Computed properties of NbRu2 (P-6m2)

NbRu2 was derived from MoRu2 (P-6m2; itself made from Ru by substitution) by replacing Mo by Nb.

How was it computed?
The geometry is from PBEsol (our DFT code, 420 eV cutoff) under symmetry constraints. Values from the hybrid HSE06 (our DFT code) follow a separate relaxation.

Computing times, on virtual CPUs of a shared AMD EPYC server
Method | k-points | One run
PBEsol (our DFT code) | 15×15×3 | 27 s on 1 CPU
r2SCAN (our DFT code) | 15×15×3 | 45 s on 1 CPU
HSE06 (our DFT code) | 12×12×3 | 40 s on 6 CPUs
One run is the wall time to compute the 6-atom cell from scratch, at fixed geometry with those k-points, plus any analysis of its bands, orbitals and charges, which differs between methods.

The plasma energy is the unscreened one, from the bands' slopes on the Fermi surface, which was sampled on a fine grid of its own, and not on the k-mesh. It is not the plasmon's energy, which is shifted by transitions between bands. Among metals that have been measured, Drude fits to optical data mostly come within 10% of such values for simple and noble metals. They are up to about 40% lower for transition metals and their compounds, and lower still for strongly correlated ones. The mean over directions is a root mean square, and can be far from the value in any one direction: here the values in the basal plane and along c differ by a factor of up to 1.6. The product ρλ of resistivity and mean free path follows from the Fermi surface alone, which was sampled on a fine grid of its own, and not on the k-mesh. It assumes one mean free path λ for all electrons, and gives neither ρ nor λ by itself. The smaller it is, the less resistivity a thin film's or wire's surfaces add. As a guide to real films it is rough: among metals that have been measured, fits to resistivity against thickness match it for some, and are larger for most, at times tenfold. The mean over directions is a harmonic one, and can be far from the value in any one direction: here the values in the basal plane and along c differ by a factor of up to 2.4. HSE06 tends to make a metal's bands too wide and its moments too large, so a GGA is often nearer to measurement.

Where are the atoms?
data_NbRu2
_symmetry_space_group_name_H-M 'P-6m2'
_symmetry_Int_Tables_number 187
_cell_length_a 2.759
_cell_length_b 2.759
_cell_length_c 13.355
_cell_angle_alpha 90
_cell_angle_beta 90
_cell_angle_gamma 120
loop_
_atom_site_label
_atom_site_fract_x
_atom_site_fract_y
_atom_site_fract_z
Nb1 0.6667 0.3333 0.3318
Ru1 0.6667 0.3333 0
Ru2 0 0 0.1547
Ru3 0 0 0.5

What does the calculation predict?
Property | Method and value
Formation energy (eV/atom) | PBEsol gives 0.058, HSE06 gives 0.048
Volume per atom (Å³) | PBEsol gives 14.67, HSE06 gives 14.67
Drude plasma energy (mean over directions), in eV | PBEsol gives 5.94
Resistivity times mean free path, ρλ (mean over directions), in 10⁻¹⁶ Ω m² | PBEsol gives 7.29

It has no band gap in PBEsol, and the states at the Fermi level are mainly Ru d and Nb d. It has none in HSE06 either.

What is known of its stability?
At 0 K, PBEsol finds an imaginary vibration in a supercell of 432 atoms, which may only come from too few k-points, though PBEsol in the program VASP finds no imaginary vibration at the zone centre. In PBEsol it is unstable against its elements.